Relaxed structures: Sb2Te3

In a sheet of Sb2Te3, every Te atom was replaced by S or Se. Each began in the structure of Sb2Te3, and the atoms and the in-plane lattice relaxed within its symmetry.

A sheet of Sb2S3, unstable to distortion according to a learned potential, relaxed in PBEsol (VASP):
5
Lattice="3.8631 0 0 -1.9316 3.3456 0 0 0 19.5122" pbc="T T F"
S 0 2.23 6.524
Sb 1.932 1.115 7.961
S 0 0 9.756
Sb 0 2.23 11.551
S 1.932 1.115 12.989
